Crystal record: Rh2Sn3 (P63/mmc)

The starting structure is a calculated one from the Alexandria database (agm002180508).

How was it computed?
The geometry is from r2SCAN (our DFT code, 500 eV cutoff) under symmetry constraints. Values from PBEsol (our DFT code) and the machine-learned potential PET-MAD-S 1.6 follow a separate relaxation.

Computing times, on virtual CPUs of a shared AMD EPYC server
Method | k-points | One run
r2SCAN (our DFT code) | 9×9×3 | 56 s on 1 CPU
r2SCAN (VASP) | 9×9×3 | not given
PBEsol (our DFT code) | 9×9×3 | 34 s on 1 CPU
r2SCAN+D3(BJ)-ATM (our DFT code) | 9×9×3 | 31 s on 1 CPU
HSE06 (our DFT code) | 9×9×3 | 73 s on 8 CPUs
HSE12s (our DFT code) | 9×9×3 | 83 s on 8 CPUs
PET-MAD-S 1.6 | n/a | under 1 s on 1 CPU
One run is the wall time to compute the 10-atom cell from scratch, at fixed geometry with those k-points, plus any analysis of its bands, orbitals and charges, which differs between methods.

The density of states is a broadened average over interpolated bands, and can be 20% or more from the value at the Fermi level itself.

Where are the atoms?
The crystal is hexagonal (P63/mmc). Its primitive cell in POSCAR format:
Rh2Sn3
1.0
4.189 0 0
-2.0945 3.6277 0
0 0 13.4296
Rh Sn
4 6
Direct
0.3333 0.6667 0.1457
0.6667 0.3333 0.8543
0.6667 0.3333 0.6457
0.3333 0.6667 0.3543
0 0 0.25
0 0 0.75
0.3333 0.6667 0.5666
0.6667 0.3333 0.4334
0.6667 0.3333 0.0666
0.3333 0.6667 0.9334

What does the calculation predict?
Property | r2SCAN | PBEsol | PET-MAD-S 1.6
Formation energy (eV/atom) | −0.402 | −0.425 | −0.401
Volume per atom (Å³) | 20.41 | 20.11 | 20.42
Bulk modulus (GPa) | n/a | 128 | 111
Density of states at E_F (states/eV per atom) | 0.36 | 0.38 | n/a
Highest phonon at Γ (cm⁻¹) | n/a | 198 | 195

It has no band gap in r2SCAN, and the states at the Fermi level are mainly Rh d and Sn p. It has none in HSE06 or HSE12s either.

What is known of its stability?
At 0 K, PBEsol finds no imaginary vibration at the zone centre.